YScAu2Cd2 (P4mm)

This crystal was built from ScAuAg (P4/mmm) by replacing Ag by Cd, then making a 2 + 2 superlattice of Sc and Y (001) planes.

VASP relaxed the cell in r2SCAN, with PBE PAW potentials (Sc_sv, Y_sv, Cd, Au), a 450 eV cutoff, Gaussian smearing of 0.1 eV. A copy was also relaxed with PBEsol (VASP) and the machine-learned potential PET-OMat-S.

Computing times, on virtual CPUs of a shared AMD EPYC server
Method | k-points | One run
r2SCAN (VASP) | 8×8×2 | not given
r2SCAN (GPAW) | 8×8×2 | 4.8 min on 8 CPUs
PBEsol (VASP) | 8×8×2 | not given
PET-OMat-S | n/a | under 1 s on 1 CPU
One run is the wall time to compute the 12-atom cell from scratch, at fixed geometry with those k-points, plus any analysis of its bands, orbitals and charges, which differs between methods.

The density of states is a broadened average over interpolated bands, and can be 20% or more from the value at the Fermi level itself.

Tetragonal, P4mm (No. 99), with a = 3.590 Å, c = 19.559 Å
Y 1a (0, 0, 0.9893), 1b (1/2, 1/2, 0.2564)
Sc 1a (0, 0, 0.5099), 1b (1/2, 1/2, 0.7442)
Cd 1a (0, 0, 0.1545), 1a (0, 0, 0.6622), 1a (0, 0, 0.3563), 1a (0, 0, 0.8263)
Au 1b (1/2, 1/2, 0.0777), 1b (1/2, 1/2, 0.5870), 1b (1/2, 1/2, 0.4344), 1b (1/2, 1/2, 0.9018)

Property | Method and value
Formation energy (eV/atom) | r2SCAN gives −0.566, PBEsol gives −0.544, PET-OMat-S gives −0.534
Volume per atom (Å³) | r2SCAN gives 21.01, PBEsol gives 20.28, PET-OMat-S gives 21.46
Bulk modulus (GPa) | PET-OMat-S gives 78
Density of states within 0.4 eV of E_F (states/eV per atom) | r2SCAN gives 0.47, PBEsol gives 0.50

It has no band gap in r2SCAN.

At 0 K, PET-OMat-S finds no imaginary vibration in a supercell of 48 atoms.